Crystal record: Ti2CoAl5 (P4/mmm)

The starting structure is that of TiAl3 (Pm-3m), with 1/6 of the Al replaced by Co in one ordered arrangement.

How was it computed?
The geometry is from PBEsol (VASP, 450 eV cutoff) under symmetry constraints. Single-point runs followed with LDA+SOC (VASP).

Computing times, on virtual CPUs of a shared Intel Xeon server
Method | k-points | One run
PBEsol (VASP) | 6×6×9 | not given
LDA+SOC (VASP) | 6×6×9 | not given
TASK (VASP) | 6×6×9 | not given
r2SCAN (VASP) | 6×6×9 | not given
PBEsol+DMFT (w2dynamics) | 12×8×8 | 9.5 min on 8 CPUs
One run is the wall time to compute the 8-atom cell from scratch, at fixed geometry with those k-points, plus any analysis of its bands, orbitals and charges, which differs between methods. DMFT's k-points and times are for primitive cells, which can have fewer atoms, and one run covers its bands and all the iterations of its loop.

The anisotropy is the energy with the spins across an axis, as a mean over such directions, less that with them along it. Here that axis is the crystal's main axis of symmetry. It is the spin-orbit part alone, with no dipolar or shape energy, for a perfectly ordered crystal at 0 K, from the magnetic force theorem on a finer k-mesh than the one listed (in the first method, 12×12×17). In tests on 17 metals, PBEsol gave the measured sign for 16, but came within a factor of two for only 10. Bulk Ti2CoAl5 was computed with parallel spins. At its relaxed geometry under PBEsol, the lower of two antiparallel starts ends within 15 meV per magnetic atom, so the true order is left open. A review of the runs doubts the spin moment per atom from TASK (VASP), as the run may have ended in a false, metastable or unconverged electronic or spin state.

Where are the atoms?
The crystal is tetragonal (P4/mmm). Its primitive cell in fractional coordinates:
a, b, c = 5.514, 5.514, 3.824 Å; α, β, γ = 90°, 90°, 90°
Al 0.7628 0.2372 0.5
Al 0.7628 0.7628 0.5
Al 0.5 0.5 0
Al 0.2372 0.7628 0.5
Al 0.2372 0.2372 0.5
Ti 0 0.5 0
Ti 0.5 0 0
Co 0 0 0

What does the calculation predict?
Formation energy (eV/atom): PBEsol gives −0.427
Spin moment per atom (μB): PBEsol gives 0.11, LDA+SOC gives 0.05
Volume per atom (Å³): PBEsol gives 14.53
Magnetocrystalline anisotropy (positive for an easy axis), in meV/atom: PBEsol gives 0.006

It has no band gap in PBEsol, and the states at the Fermi level are mainly Ti d and Co d. The force field EAM disagrees on the volume per atom, giving 16.00 Å³. The hybrid HSE06 in the program VASP has no result, as it failed a test of convergence. Dynamical mean-field theory (PBEsol+DMFT in w2dynamics; U = 7.3 eV and J = 0.88 eV on Co d; U = 3.7 eV and J = 0.57 eV on Ti d) describes the paramagnet at 600 K. Such results depend on U and J. The paramagnet is a Fermi liquid. It has a mass enhancement of 1.4 and no large unscreened d moment.

What is known of its stability?
At 0 K, PBEsol finds no imaginary vibration at the zone centre.